Relaxed structures: BaMnAl3

In BaMnAl3, one Ba atom in 8 was replaced by K, Ca or La. All runs used one cell of 40 atoms, in which the atoms and the lattice relaxed.

BaMnAl3 (Pm-3m), relaxed in r2SCAN+rVV10+SOC:
{"group": "Pm-3m", "cell": {"a": 4.744}, "sites": [["Al", "3c", 0, 0.5, 0.5], ["Ba", "1a", 0, 0, 0], ["Mn", "1b", 0.5, 0.5, 0.5]]}

K substituting for Ba in BaMnAl3 (Pm-3m), 1 in 8, relaxed in r2SCAN:
{"group": "Pm-3m", "cell": {"a": 9.503}, "sites": [["Al", "12i", 0, 0.245, 0.245], ["Al", "12j", 0.2504, 0.2504, 0.5], ["Ba", "1b", 0.5, 0.5, 0.5], ["Ba", "3c", 0, 0.5, 0.5], ["Ba", "3d", 0, 0, 0.5], ["K", "1a", 0, 0, 0], ["Mn", "8g", 0.2501, 0.2501, 0.2501]]}

K substituting for Ba in BaMnAl3 (Pm-3m), 1 in 8, relaxed in PBEsol:
{"group": "Pm-3m", "cell": {"a": 9.426}, "sites": [["Al", "12i", 0, 0.2454, 0.2454], ["Al", "12j", 0.2504, 0.2504, 0.5], ["Ba", "1b", 0.5, 0.5, 0.5], ["Ba", "3c", 0, 0.5, 0.5], ["Ba", "3d", 0, 0, 0.5], ["K", "1a", 0, 0, 0], ["Mn", "8g", 0.2502, 0.2502, 0.2502]]}

K substituting for Ba in BaMnAl3 (Pm-3m), 1 in 8, relaxed in r2SCAN+rVV10+SOC:
{"group": "Pm-3m", "cell": {"a": 9.476}, "sites": [["Al", "12i", 0, 0.2449, 0.2449], ["Al", "12j", 0.2505, 0.2505, 0.5], ["Ba", "1b", 0.5, 0.5, 0.5], ["Ba", "3c", 0, 0.5, 0.5], ["Ba", "3d", 0, 0, 0.5], ["K", "1a", 0, 0, 0], ["Mn", "8g", 0.2501, 0.2501, 0.2501]]}

Ca substituting for Ba in BaMnAl3 (Pm-3m), 1 in 8, relaxed in r2SCAN:
{"group": "Pm-3m", "cell": {"a": 9.473}, "sites": [["Al", "12i", 0, 0.2453, 0.2453], ["Al", "12j", 0.2502, 0.2502, 0.5], ["Ba", "1b", 0.5, 0.5, 0.5], ["Ba", "3c", 0, 0.5, 0.5], ["Ba", "3d", 0, 0, 0.5], ["Ca", "1a", 0, 0, 0], ["Mn", "8g", 0.2494, 0.2494, 0.2494]]}

Ca substituting for Ba in BaMnAl3 (Pm-3m), 1 in 8, relaxed in PBEsol:
{"group": "Pm-3m", "cell": {"a": 9.399}, "sites": [["Al", "12i", 0, 0.2457, 0.2457], ["Al", "12j", 0.2502, 0.2502, 0.5], ["Ba", "1b", 0.5, 0.5, 0.5], ["Ba", "3c", 0, 0.5, 0.5], ["Ba", "3d", 0, 0, 0.5], ["Ca", "1a", 0, 0, 0], ["Mn", "8g", 0.2495, 0.2495, 0.2495]]}

Ca substituting for Ba in BaMnAl3 (Pm-3m), 1 in 8, relaxed in r2SCAN+rVV10+SOC:
{"group": "Pm-3m", "cell": {"a": 9.447}, "sites": [["Al", "12i", 0, 0.2453, 0.2453], ["Al", "12j", 0.2501, 0.2501, 0.5], ["Ba", "1b", 0.5, 0.5, 0.5], ["Ba", "3c", 0, 0.5, 0.5], ["Ba", "3d", 0, 0, 0.5], ["Ca", "1a", 0, 0, 0], ["Mn", "8g", 0.2494, 0.2494, 0.2494]]}

La substituting for Ba in BaMnAl3 (Pm-3m), 1 in 8, relaxed in r2SCAN:
{"group": "Pm-3m", "cell": {"a": 9.474}, "sites": [["Al", "12i", 0, 0.2473, 0.2473], ["Al", "12j", 0.2498, 0.2498, 0.5], ["Ba", "1b", 0.5, 0.5, 0.5], ["Ba", "3c", 0, 0.5, 0.5], ["Ba", "3d", 0, 0, 0.5], ["La", "1a", 0, 0, 0], ["Mn", "8g", 0.2494, 0.2494, 0.2494]]}

La substituting for Ba in BaMnAl3 (Pm-3m), 1 in 8, relaxed in PBEsol:
{"group": "Pm-3m", "cell": {"a": 9.399}, "sites": [["Al", "12i", 0, 0.2476, 0.2476], ["Al", "12j", 0.2498, 0.2498, 0.5], ["Ba", "1b", 0.5, 0.5, 0.5], ["Ba", "3c", 0, 0.5, 0.5], ["Ba", "3d", 0, 0, 0.5], ["La", "1a", 0, 0, 0], ["Mn", "8g", 0.2494, 0.2494, 0.2494]]}

La substituting for Ba in BaMnAl3 (Pm-3m), 1 in 8, relaxed in r2SCAN+rVV10+SOC:
{"group": "Pm-3m", "cell": {"a": 9.448}, "sites": [["Al", "12i", 0, 0.2474, 0.2474], ["Al", "12j", 0.2498, 0.2498, 0.5], ["Ba", "1b", 0.5, 0.5, 0.5], ["Ba", "3c", 0, 0.5, 0.5], ["Ba", "3d", 0, 0, 0.5], ["La", "1a", 0, 0, 0], ["Mn", "8g", 0.2494, 0.2494, 0.2494]]}
